Monoclinic Na2AcLaSe4 from first principles

This crystal was modelled from Na2AcYSe4 (P2/m) by replacing Y by La.

Method
r2SCAN: meta-GGA DFT (our DFT code), gave the structure
HSE06: hybrid DFT (VASP), at the r2SCAN geometry
PBEsol: plane-wave DFT (our DFT code), relaxed for itself

Computing times, on virtual CPUs of a shared AMD EPYC server
Method | k-points | One run
r2SCAN (our DFT code) | 4×6×4 | 1.7 min on 1 CPU
PBEsol (our DFT code) | 4×6×4 | 76 s on 1 CPU
r2SCAN+SOC (our DFT code) | 4×6×4 | 2.4 min on 4 CPUs
mTASK (VASP) | 4×6×4 | not given
HSE06 (VASP) | 2×3×2 | not given
DD-RSH-CAM (our DFT code) | 2×3×2 | 2.4 min on 1 CPU
One run is the wall time to compute the 8-atom cell from scratch, at fixed geometry with those k-points, plus any analysis of its bands, orbitals and charges, which differs between methods. One run of DD-RSH-CAM (our DFT code) leaves out the run for its permittivity.

Spin-orbit coupling is left out of the properties listed below, though the crystal holds Ac.

Structure
data_Na2AcLaSe4
_symmetry_space_group_name_H-M 'P2/m'
_symmetry_Int_Tables_number 10
_cell_length_a 7.398
_cell_length_b 4.439
_cell_length_c 7.692
_cell_angle_alpha 90
_cell_angle_beta 110.28
_cell_angle_gamma 90
loop_
_atom_site_label
_atom_site_fract_x
_atom_site_fract_y
_atom_site_fract_z
Na1 0 0 0
Na2 0 0.5 0.5
Se1 0.7409 0 0.2405
Se2 0.2551 0.5 0.2449
La1 0.5 0.5 0
Ac1 0.5 0 0.5

Na has 6 Se at 3.09 to 3.16 Å; La has 6 Se at 3.03 to 3.04 Å; Ac has 6 Se at 3.10 Å.

Stability
At 0 K, r2SCAN finds no imaginary vibration at the zone centre.

Properties
Property | Method and value
Band gap (eV) | r2SCAN gives 2.60, HSE06 gives 2.98, PBEsol gives 2.11
Formation energy (eV/atom) | r2SCAN gives −2.015, PBEsol gives −1.706
Volume per atom (Å³) | r2SCAN gives 29.62, PBEsol gives 28.67
Mean static permittivity | r2SCAN gives 13.8, PBEsol gives 14.6
Bulk modulus (GPa) | PBEsol gives 34
Harmonic-mean hole mass (m_e) | r2SCAN gives 1.31, PBEsol gives 1.19

In r2SCAN the gap is indirect; the valence edge is mainly Se p; the conduction edge is mainly La d and Ac d. mTASK in the program VASP disagrees on the band gap, giving 3.82 eV.